Relaxed structures: Ni3Zn3Ge2

The amount of Si in Ni3Zn3Ge2 was varied, by putting it in place of one Ge atom (site 1 of 2) in cells of 32 and 16 atoms. In each cell the atoms and the lattice relaxed.

Ni3Zn3Ge2 (Pmm2), relaxed in PBEsol:
{"group": "Pmm2", "cell": {"a": 4.256, "b": 5.303, "c": 4.456}, "sites": [["Ge", "1a", 0, 0, 0.6224], ["Ge", "1d", 0.5, 0.5, 0.3272], ["Ni", "1c", 0.5, 0, 0.3509], ["Ni", "2g", 0, 0.255, 0.1584], ["Zn", "1b", 0, 0.5, 0.6752], ["Zn", "2h", 0.5, 0.2353, 0.8537]]}

Si substituting for Ge (site 1 of 2) in Ni3Zn3Ge2 (Pmm2), 12.5% Si, relaxed in r2SCAN:
{"group": "Imm2", "cell": {"a": 8.509, "b": 10.639, "c": 8.909}, "sites": [["Ge", "2a", 0, 0, 0.1919], ["Ge", "2b", 0, 0.5, 0.1892], ["Ge", "2b", 0, 0.5, 0.686], ["Ge", "8e", 0.249, 0.2474, 0.3377], ["Ni", "4c", 0.2447, 0, 0.8206], ["Ni", "4c", 0.2486, 0.5, 0.8235], ["Ni", "4d", 0, 0.1224, 0.4302], ["Ni", "4d", 0, 0.1265, 0.9124], ["Ni", "4d", 0, 0.3692, 0.4195], ["Ni", "4d", 0, 0.3729, 0.9219], ["Si", "2a", 0, 0, 0.6875], ["Zn", "4d", 0, 0.2484, 0.1619], ["Zn", "4d", 0, 0.2491, 0.6645], ["Zn", "8e", 0.2485, 0.1172, 0.071], ["Zn", "8e", 0.2494, 0.1171, 0.5754]]}

Si substituting for Ge (site 1 of 2) in Ni3Zn3Ge2 (Pmm2), 12.5% Si, relaxed in PBEsol:
{"group": "Imm2", "cell": {"a": 8.487, "b": 10.587, "c": 8.895}, "sites": [["Ge", "2a", 0, 0, 0.1925], ["Ge", "2b", 0, 0.5, 0.1897], ["Ge", "2b", 0, 0.5, 0.6867], ["Ge", "8e", 0.2489, 0.2475, 0.337], ["Ni", "4c", 0.245, 0, 0.8216], ["Ni", "4c", 0.2487, 0.5, 0.8246], ["Ni", "4d", 0, 0.1231, 0.4289], ["Ni", "4d", 0, 0.1268, 0.9127], ["Ni", "4d", 0, 0.3701, 0.4195], ["Ni", "4d", 0, 0.3732, 0.9215], ["Si", "2a", 0, 0, 0.6886], ["Zn", "4d", 0, 0.2485, 0.161], ["Zn", "4d", 0, 0.2492, 0.6636], ["Zn", "8e", 0.2484, 0.1174, 0.0714], ["Zn", "8e", 0.2493, 0.1172, 0.5755]]}

Si substituting for Ge (site 1 of 2) in Ni3Zn3Ge2 (Pmm2), 25% Si, relaxed in r2SCAN:
{"group": "Fmm2", "cell": {"a": 8.498, "b": 10.606, "c": 8.887}, "sites": [["Ge", "4a", 0, 0, 0.1932], ["Ge", "8b", 0.25, 0.25, 0.3381], ["Ni", "8c", 0, 0.1222, 0.4293], ["Ni", "8c", 0, 0.1293, 0.9127], ["Ni", "8d", 0.242, 0, 0.8203], ["Si", "4a", 0, 0, 0.6856], ["Zn", "8c", 0, 0.25, 0.6632], ["Zn", "16e", 0.2491, 0.1168, 0.0735]]}

Si substituting for Ge (site 1 of 2) in Ni3Zn3Ge2 (Pmm2), 25% Si, relaxed in PBEsol:
{"group": "Fmm2", "cell": {"a": 8.481, "b": 10.555, "c": 8.868}, "sites": [["Ge", "4a", 0, 0, 0.1931], ["Ge", "8b", 0.25, 0.25, 0.3374], ["Ni", "8c", 0, 0.1227, 0.4282], ["Ni", "8c", 0, 0.1288, 0.9133], ["Ni", "8d", 0.2426, 0, 0.8214], ["Si", "4a", 0, 0, 0.6867], ["Zn", "8c", 0, 0.25, 0.1624], ["Zn", "16e", 0.2493, 0.117, 0.0737]]}
